Relaxed structures: TaWMo2Co12

Biaxial strain was applied to TaWMo2Co12 in the (0001) plane. Positive strain is tensile. The atoms and the rest of the lattice relaxed, so that the only stress is the imposed one.

TaWMo2Co12 (P-6m2), spin-polarized, relaxed in r2SCAN (VASP):
{"group": "P-6m2", "cell": {"a": 5.075, "c": 8.187}, "sites": [["Co", "3j", 0.1621, 0.3241, 0], ["Co", "3k", 0.1632, 0.3264, 0.5], ["Co", "6n", 0.3205, 0.1603, 0.2533], ["Mo", "2h", "1/3", "2/3", 0.2485], ["Ta", "1e", "2/3", "1/3", 0], ["W", "1f", "2/3", "1/3", 0.5]]}

TaWMo2Co12 (P-6m2), -2% biaxial strain in the (0001) plane, spin-polarized, relaxed in r2SCAN (VASP):
{"group": "P-6m2", "cell": {"a": 4.973, "c": 8.324}, "sites": [["Co", "3j", 0.1625, 0.3251, 0], ["Co", "3k", 0.1631, 0.3262, 0.5], ["Co", "6n", 0.3221, 0.161, 0.2539], ["Mo", "2h", "1/3", "2/3", 0.2486], ["Ta", "1e", "2/3", "1/3", 0], ["W", "1f", "2/3", "1/3", 0.5]]}

TaWMo2Co12 (P-6m2), -2% biaxial strain in the (0001) plane, spin-polarized, relaxed in PBEsol (VASP):
{"group": "P-6m2", "cell": {"a": 4.951, "c": 8.197}, "sites": [["Co", "3j", 0.1616, 0.3232, 0], ["Co", "3k", 0.1625, 0.3249, 0.5], ["Co", "6n", 0.3198, 0.1599, 0.2531], ["Mo", "2h", "1/3", "2/3", 0.2483], ["Ta", "1e", "2/3", "1/3", 0], ["W", "1f", "2/3", "1/3", 0.5]]}

TaWMo2Co12 (P-6m2), -1% biaxial strain in the (0001) plane, spin-polarized, relaxed in r2SCAN (VASP):
{"group": "P-6m2", "cell": {"a": 5.024, "c": 8.248}, "sites": [["Co", "3j", 0.1623, 0.3245, 0], ["Co", "3k", 0.1631, 0.3262, 0.5], ["Co", "6n", 0.3212, 0.1606, 0.2535], ["Mo", "2h", "1/3", "2/3", 0.2486], ["Ta", "1e", "2/3", "1/3", 0], ["W", "1f", "2/3", "1/3", 0.5]]}

TaWMo2Co12 (P-6m2), -1% biaxial strain in the (0001) plane, spin-polarized, relaxed in PBEsol (VASP):
{"group": "P-6m2", "cell": {"a": 5.002, "c": 8.147}, "sites": [["Co", "3j", 0.1615, 0.323, 0], ["Co", "3k", 0.1624, 0.3249, 0.5], ["Co", "6n", 0.3193, 0.1597, 0.2531], ["Mo", "2h", "1/3", "2/3", 0.2483], ["Ta", "1e", "2/3", "1/3", 0], ["W", "1f", "2/3", "1/3", 0.5]]}

TaWMo2Co12 (P-6m2), +1% biaxial strain in the (0001) plane, spin-polarized, relaxed in r2SCAN (VASP):
{"group": "P-6m2", "cell": {"a": 5.125, "c": 8.133}, "sites": [["Co", "3j", 0.162, 0.324, 0], ["Co", "3k", 0.1633, 0.3267, 0.5], ["Co", "6n", 0.3201, 0.16, 0.2533], ["Mo", "2h", "1/3", "2/3", 0.2485], ["Ta", "1e", "2/3", "1/3", 0], ["W", "1f", "2/3", "1/3", 0.5]]}

TaWMo2Co12 (P-6m2), +1% biaxial strain in the (0001) plane, spin-polarized, relaxed in PBEsol (VASP):
{"group": "P-6m2", "cell": {"a": 5.103, "c": 8.046}, "sites": [["Co", "3j", 0.1613, 0.3227, 0], ["Co", "3k", 0.1625, 0.325, 0.5], ["Co", "6n", 0.3184, 0.1592, 0.2531], ["Mo", "2h", "1/3", "2/3", 0.2484], ["Ta", "1e", "2/3", "1/3", 0], ["W", "1f", "2/3", "1/3", 0.5]]}

TaWMo2Co12 (P-6m2), +2% biaxial strain in the (0001) plane, spin-polarized, relaxed in r2SCAN (VASP):
{"group": "P-6m2", "cell": {"a": 5.176, "c": 8.083}, "sites": [["Co", "3j", 0.162, 0.324, 0], ["Co", "3k", 0.1636, 0.3271, 0.5], ["Co", "6n", 0.3197, 0.1599, 0.2532], ["Mo", "2h", "1/3", "2/3", 0.2485], ["Ta", "1e", "2/3", "1/3", 0], ["W", "1f", "2/3", "1/3", 0.5]]}

TaWMo2Co12 (P-6m2), +2% biaxial strain in the (0001) plane, spin-polarized, relaxed in PBEsol (VASP):
{"group": "P-6m2", "cell": {"a": 5.153, "c": 7.996}, "sites": [["Co", "3j", 0.1613, 0.3226, 0], ["Co", "3k", 0.1626, 0.3252, 0.5], ["Co", "6n", 0.318, 0.159, 0.2531], ["Mo", "2h", "1/3", "2/3", 0.2484], ["Ta", "1e", "2/3", "1/3", 0], ["W", "1f", "2/3", "1/3", 0.5]]}

TaWMo2Co12 (P-6m2), +2% biaxial strain in the (0001) plane, other dimensions held, spin-polarized, relaxed in r2SCAN (VASP):
{"group": "P-6m2", "cell": {"a": 5.176, "c": 8.189}, "sites": [["Co", "3j", 0.1627, 0.3253, 0], ["Co", "3k", 0.1636, 0.3271, 0.5], ["Co", "6n", 0.3216, 0.1608, 0.2538], ["Mo", "2h", "1/3", "2/3", 0.2489], ["Ta", "1e", "2/3", "1/3", 0], ["W", "1f", "2/3", "1/3", 0.5]]}

TaWMo2Co12 (P-6m2), +2% biaxial strain in the (0001) plane, other dimensions held, spin-polarized, relaxed in PBEsol (VASP):
{"group": "P-6m2", "cell": {"a": 5.153, "c": 8.095}, "sites": [["Co", "3j", 0.1615, 0.323, 0], ["Co", "3k", 0.1628, 0.3256, 0.5], ["Co", "6n", 0.3185, 0.1593, 0.2533], ["Mo", "2h", "1/3", "2/3", 0.2483], ["Ta", "1e", "2/3", "1/3", 0], ["W", "1f", "2/3", "1/3", 0.5]]}
